Relaxed structures: MgGa6Al

In MgGa6Al at 10 GPa, every Mg atom was replaced by Li, Zn or Hg. Each began in the structure of MgGa6Al, and the atoms and the lattice relaxed at 10 GPa within its symmetry.

MgGa6Al (P4/mmm), at 10 GPa, relaxed in LDA (GPAW) (doubtful: the k-mesh, or the interpolation on it, may be too coarse):
{"group": "P4/mmm", "cell": {"a": 3.855, "c": 8.182}, "sites": [["Al", "1b", 0, 0, 0.5], ["Ga", "1c", 0.5, 0.5, 0], ["Ga", "1d", 0.5, 0.5, 0.5], ["Ga", "4i", 0, 0.5, 0.2511], ["Mg", "1a", 0, 0, 0]]}

MgGa6Al (P4/mmm), at 10 GPa, relaxed in OFR2 (VASP) (doubtful: the k-mesh, or the interpolation on it, may be too coarse):
{"group": "P4/mmm", "cell": {"a": 3.856, "c": 8.194}, "sites": [["Al", "1b", 0, 0, 0.5], ["Ga", "1c", 0.5, 0.5, 0], ["Ga", "1d", 0.5, 0.5, 0.5], ["Ga", "4i", 0, 0.5, 0.2511], ["Mg", "1a", 0, 0, 0]]}

MgGa6Al (P4/mmm), at 10 GPa, relaxed in MS2 (GPAW) (doubtful: the k-mesh, or the interpolation on it, may be too coarse):
{"group": "P4/mmm", "cell": {"a": 3.893, "c": 8.212}, "sites": [["Al", "1b", 0, 0, 0.5], ["Ga", "1c", 0.5, 0.5, 0], ["Ga", "1d", 0.5, 0.5, 0.5], ["Ga", "4i", 0, 0.5, 0.2517], ["Mg", "1a", 0, 0, 0]]}

LiGa6Al (P4/mmm), at 10 GPa, relaxed in r2SCAN (our DFT code) (doubtful: the k-mesh, or the interpolation on it, may be too coarse):
{"group": "P4/mmm", "cell": {"a": 3.862, "c": 7.871}, "sites": [["Al", "1b", 0, 0, 0.5], ["Ga", "1c", 0.5, 0.5, 0], ["Ga", "1d", 0.5, 0.5, 0.5], ["Ga", "4i", 0, 0.5, 0.2418], ["Li", "1a", 0, 0, 0]]}

LiGa6Al (P4/mmm), at 10 GPa, relaxed in PBEsol (our DFT code) (doubtful: the k-mesh, or the interpolation on it, may be too coarse):
{"group": "P4/mmm", "cell": {"a": 3.838, "c": 7.947}, "sites": [["Al", "1b", 0, 0, 0.5], ["Ga", "1c", 0.5, 0.5, 0], ["Ga", "1d", 0.5, 0.5, 0.5], ["Ga", "4i", 0, 0.5, 0.2412], ["Li", "1a", 0, 0, 0]]}

LiGa6Al (P4/mmm), at 10 GPa, relaxed in LDA (GPAW) (doubtful: the k-mesh, or the interpolation on it, may be too coarse):
{"group": "P4/mmm", "cell": {"a": 3.823, "c": 7.919}, "sites": [["Al", "1b", 0, 0, 0.5], ["Ga", "1c", 0.5, 0.5, 0], ["Ga", "1d", 0.5, 0.5, 0.5], ["Ga", "4i", 0, 0.5, 0.241], ["Li", "1a", 0, 0, 0]]}

LiGa6Al (P4/mmm), at 10 GPa, relaxed in OFR2 (VASP) (doubtful: the k-mesh, or the interpolation on it, may be too coarse):
{"group": "P4/mmm", "cell": {"a": 3.841, "c": 7.857}, "sites": [["Al", "1b", 0, 0, 0.5], ["Ga", "1c", 0.5, 0.5, 0], ["Ga", "1d", 0.5, 0.5, 0.5], ["Ga", "4i", 0, 0.5, 0.2413], ["Li", "1a", 0, 0, 0]]}

LiGa6Al (P4/mmm), at 10 GPa, relaxed in MS2 (GPAW) (doubtful: the k-mesh, or the interpolation on it, may be too coarse):
{"group": "P4/mmm", "cell": {"a": 3.861, "c": 7.936}, "sites": [["Al", "1b", 0, 0, 0.5], ["Ga", "1c", 0.5, 0.5, 0], ["Ga", "1d", 0.5, 0.5, 0.5], ["Ga", "4i", 0, 0.5, 0.2415], ["Li", "1a", 0, 0, 0]]}

ZnGa6Al (P4/mmm), at 10 GPa, relaxed in r2SCAN (our DFT code) (doubtful: the k-mesh, or the interpolation on it, may be too coarse):
{"group": "P4/mmm", "cell": {"a": 3.92, "c": 7.869}, "sites": [["Al", "1b", 0, 0, 0.5], ["Ga", "1c", 0.5, 0.5, 0], ["Ga", "1d", 0.5, 0.5, 0.5], ["Ga", "4i", 0, 0.5, 0.2475], ["Zn", "1a", 0, 0, 0]]}

ZnGa6Al (P4/mmm), at 10 GPa, relaxed in PBEsol (our DFT code) (doubtful: it relaxed to a cell whose proportions differ from the given one's by over 8%):
{"group": "P4/mmm", "cell": {"a": 3.799, "c": 8.384}, "sites": [["Al", "1b", 0, 0, 0.5], ["Ga", "1c", 0.5, 0.5, 0], ["Ga", "1d", 0.5, 0.5, 0.5], ["Ga", "4i", 0, 0.5, 0.248], ["Zn", "1a", 0, 0, 0]]}

ZnGa6Al (P4/mmm), at 10 GPa, relaxed in LDA (GPAW) (doubtful: the k-mesh, or the interpolation on it, may be too coarse):
{"group": "P4/mmm", "cell": {"a": 3.885, "c": 7.868}, "sites": [["Al", "1b", 0, 0, 0.5], ["Ga", "1c", 0.5, 0.5, 0], ["Ga", "1d", 0.5, 0.5, 0.5], ["Ga", "4i", 0, 0.5, 0.246], ["Zn", "1a", 0, 0, 0]]}

ZnGa6Al (P4/mmm), at 10 GPa, relaxed in OFR2 (VASP) (doubtful: the k-mesh, or the interpolation on it, may be too coarse):
{"group": "P4/mmm", "cell": {"a": 3.898, "c": 7.865}, "sites": [["Al", "1b", 0, 0, 0.5], ["Ga", "1c", 0.5, 0.5, 0], ["Ga", "1d", 0.5, 0.5, 0.5], ["Ga", "4i", 0, 0.5, 0.2473], ["Zn", "1a", 0, 0, 0]]}

ZnGa6Al (P4/mmm), at 10 GPa, relaxed in MS2 (GPAW) (doubtful: the k-mesh, or the interpolation on it, may be too coarse):
{"group": "P4/mmm", "cell": {"a": 3.922, "c": 7.873}, "sites": [["Al", "1b", 0, 0, 0.5], ["Ga", "1c", 0.5, 0.5, 0], ["Ga", "1d", 0.5, 0.5, 0.5], ["Ga", "4i", 0, 0.5, 0.246], ["Zn", "1a", 0, 0, 0]]}

HgGa6Al (P4/mmm), at 10 GPa, relaxed in r2SCAN (our DFT code) (doubtful: the k-mesh, or the interpolation on it, may be too coarse):
{"group": "P4/mmm", "cell": {"a": 3.874, "c": 8.715}, "sites": [["Al", "1b", 0, 0, 0.5], ["Ga", "1c", 0.5, 0.5, 0], ["Ga", "1d", 0.5, 0.5, 0.5], ["Ga", "4i", 0, 0.5, 0.2643], ["Hg", "1a", 0, 0, 0]]}

HgGa6Al (P4/mmm), at 10 GPa, relaxed in PBEsol (our DFT code) (doubtful: the k-mesh, or the interpolation on it, may be too coarse):
{"group": "P4/mmm", "cell": {"a": 3.871, "c": 8.644}, "sites": [["Al", "1b", 0, 0, 0.5], ["Ga", "1c", 0.5, 0.5, 0], ["Ga", "1d", 0.5, 0.5, 0.5], ["Ga", "4i", 0, 0.5, 0.2617], ["Hg", "1a", 0, 0, 0]]}

HgGa6Al (P4/mmm), at 10 GPa, relaxed in LDA (GPAW) (doubtful: the k-mesh, or the interpolation on it, may be too coarse):
{"group": "P4/mmm", "cell": {"a": 3.851, "c": 8.595}, "sites": [["Al", "1b", 0, 0, 0.5], ["Ga", "1c", 0.5, 0.5, 0], ["Ga", "1d", 0.5, 0.5, 0.5], ["Ga", "4i", 0, 0.5, 0.2604], ["Hg", "1a", 0, 0, 0]]}

HgGa6Al (P4/mmm), at 10 GPa, relaxed in OFR2 (VASP) (doubtful: the k-mesh, or the interpolation on it, may be too coarse):
{"group": "P4/mmm", "cell": {"a": 3.856, "c": 8.675}, "sites": [["Al", "1b", 0, 0, 0.5], ["Ga", "1c", 0.5, 0.5, 0], ["Ga", "1d", 0.5, 0.5, 0.5], ["Ga", "4i", 0, 0.5, 0.2639], ["Hg", "1a", 0, 0, 0]]}

HgGa6Al (P4/mmm), at 10 GPa, relaxed in MS2 (GPAW) (doubtful: the k-mesh, or the interpolation on it, may be too coarse):
{"group": "P4/mmm", "cell": {"a": 3.882, "c": 8.614}, "sites": [["Al", "1b", 0, 0, 0.5], ["Ga", "1c", 0.5, 0.5, 0], ["Ga", "1d", 0.5, 0.5, 0.5], ["Ga", "4i", 0, 0.5, 0.26], ["Hg", "1a", 0, 0, 0]]}
